Relaxed structures: Al2SSe2

In Al2SSe2, a fraction x of the Al atoms was replaced by In. Every composition used one cell of 10 atoms with 4 of these sites, and the atoms and the lattice relaxed.

Al2SSe2 (Cc), relaxed in BEEF-vdW (VASP):
{"group": "Cc", "cell": {"a": 11.791, "b": 6.708, "c": 7.437, "beta": 121.08}, "sites": [["Al", "4a", 0, 0.0618, 0.0027], ["Al", "4a", 0.1567, 0.3958, 0.4942], ["S", "4a", 0.1909, 0.0906, 0.6193], ["Se", "4a", 0.0251, 0.4151, 0.1088], ["Se", "4a", 0.3596, 0.4074, 0.1174]]}

Al3InS2Se4 (P1), relaxed in PBEsol (our DFT code):
10
Lattice="4.5236 3.7011 -3.3641 4.5279 3.6419 3.3049 0.9953 -7.3524 0.0656" pbc="T T T"
In 4.606 3.624 -2.942
Se 7.827 5.365 -0.857
S 2.095 0.699 -0.632
Al 6.391 1.174 -0.643
Se 4.783 2.992 -0.406
S 2.269 -3.027 0.614
Se 5.366 -0.7 0.557
Al 5.998 4.835 0.637
Se 8.326 1.834 0.666
Al 4.971 -0.085 2.893

Al3InS2Se4 (P1), relaxed in LDA (CP2K):
10
Lattice="4.4541 3.6609 -3.3272 4.4547 3.603 3.2644 0.9955 -7.2927 0.0635" pbc="T T T"
In 4.534 3.591 -2.911
Se 7.703 5.304 -0.872
S 2.086 0.694 -0.629
Al 6.299 1.15 -0.638
Se 4.69 2.944 -0.394
Se 5.269 -0.716 0.537
S 2.268 -3 0.601
Al 5.898 4.781 0.623
Se 8.202 1.813 0.684
Al 4.905 -0.091 2.857

AlInSSe2 (Cc), relaxed in r2SCAN (our DFT code):
{"group": "Cc", "cell": {"a": 12.03, "b": 6.893, "c": 7.576, "beta": 121.13}, "sites": [["Al", "4a", 0.0018, 0.0675, 0.999], ["In", "4a", 0.1562, 0.3876, 0.4919], ["S", "4a", 0.1927, 0.0686, 0.6399], ["Se", "4a", 0.0106, 0.4067, 0.091], ["Se", "4a", 0.3708, 0.4121, 0.1207]]}

AlInSSe2 (Cc), relaxed in PBEsol (our DFT code):
{"group": "Cc", "cell": {"a": 11.831, "b": 6.805, "c": 7.508, "beta": 121.08}, "sites": [["Al", "4a", 0.0025, 0.0689, 0.9992], ["In", "4a", 0.1564, 0.3879, 0.4934], ["S", "4a", 0.1987, 0.0644, 0.6418], ["Se", "4a", 0.0047, 0.4114, 0.0906], ["Se", "4a", 0.3699, 0.4014, 0.1174]]}

AlInSSe2 (Cc), relaxed in BEEF-vdW (VASP):
{"group": "Cc", "cell": {"a": 12.241, "b": 6.999, "c": 7.683, "beta": 121.05}, "sites": [["Al", "4a", 0.0023, 0.0655, 0.9992], ["In", "4a", 0.1566, 0.3873, 0.4911], ["S", "4a", 0.1908, 0.0704, 0.6407], ["Se", "4a", 0.0108, 0.4041, 0.0894], ["Se", "4a", 0.3719, 0.4126, 0.1219]]}

AlInSSe2 (Cc), relaxed in r2SCAN+D3(BJ) (our DFT code):
{"group": "Cc", "cell": {"a": 11.867, "b": 6.822, "c": 7.524, "beta": 121.1}, "sites": [["Al", "4a", 0.0021, 0.07, 0.9987], ["In", "4a", 0.1563, 0.3867, 0.4937], ["S", "4a", 0.1963, 0.0636, 0.6394], ["Se", "4a", 0.0072, 0.4102, 0.0918], ["Se", "4a", 0.3705, 0.4068, 0.1188]]}

AlInSSe2 (Cc), relaxed in LDA (CP2K):
{"group": "Cc", "cell": {"a": 11.652, "b": 6.71, "c": 7.444, "beta": 121.09}, "sites": [["Al", "4a", 0.0028, 0.0708, 0.999], ["In", "4a", 0.1564, 0.3872, 0.4947], ["S", "4a", 0.2015, 0.0596, 0.6415], ["Se", "4a", 0.0015, 0.4143, 0.091], ["Se", "4a", 0.3701, 0.3971, 0.1162]]}

AlIn3S2Se4 (P1), relaxed in PBEsol (our DFT code):
10
Lattice="4.6329 3.7975 -3.4868 4.6323 3.7285 3.41 1.0522 -7.577 0.0754" pbc="T T T"
In 4.702 3.811 -3.02
Se 8.138 5.56 -0.883
In 6.539 1.193 -0.721
S 2.189 0.529 -0.527
Se 4.739 3.077 -0.508
S 2.41 -3.287 0.509
Se 5.363 -0.744 0.64
Se 8.634 1.943 0.672
In 6.141 4.965 0.695
Al 5.126 -0.052 2.964

AlIn3S2Se4 (P1), relaxed in LDA (CP2K):
10
Lattice="4.553 3.7498 -3.4407 4.5523 3.6844 3.3679 1.0547 -7.51 0.0711" pbc="T T T"
In 4.619 3.771 -2.968
Se 8.001 5.496 -0.898
In 6.439 1.16 -0.716
S 2.183 0.526 -0.506
Se 4.626 3.012 -0.482
S 2.413 -3.248 0.478
Se 5.253 -0.77 0.617
Se 8.495 1.921 0.699
In 6.031 4.897 0.686
Al 5.055 -0.058 2.918

In2SSe2 (Cc), relaxed in r2SCAN (our DFT code):
{"group": "Cc", "cell": {"a": 12.269, "b": 7.079, "c": 7.872, "beta": 121.34}, "sites": [["In", "4a", 0.0007, 0.068, 0.0042], ["In", "4a", 0.1565, 0.3994, 0.4972], ["S", "4a", 0.2041, 0.0809, 0.6216], ["Se", "4a", 0.0125, 0.4246, 0.1073], ["Se", "4a", 0.3584, 0.388, 0.1121]]}

In2SSe2 (Cc), relaxed in BEEF-vdW (VASP):
{"group": "Cc", "cell": {"a": 12.537, "b": 7.197, "c": 8.021, "beta": 121.12}, "sites": [["In", "4a", 0.0004, 0.066, 0.0024], ["In", "4a", 0.1573, 0.3989, 0.4961], ["S", "4a", 0.2019, 0.0833, 0.6243], ["Se", "4a", 0.0143, 0.4231, 0.1075], ["Se", "4a", 0.3585, 0.3883, 0.1122]]}

In2SSe2 (Cc), relaxed in LDA (CP2K):
{"group": "Cc", "cell": {"a": 11.865, "b": 6.89, "c": 7.72, "beta": 121.59}, "sites": [["In", "4a", 0.0018, 0.0696, 0.0043], ["In", "4a", 0.1565, 0.4016, 0.4994], ["S", "4a", 0.2138, 0.0765, 0.6262], ["Se", "4a", 0.0023, 0.4311, 0.105], ["Se", "4a", 0.3579, 0.3712, 0.1075]]}
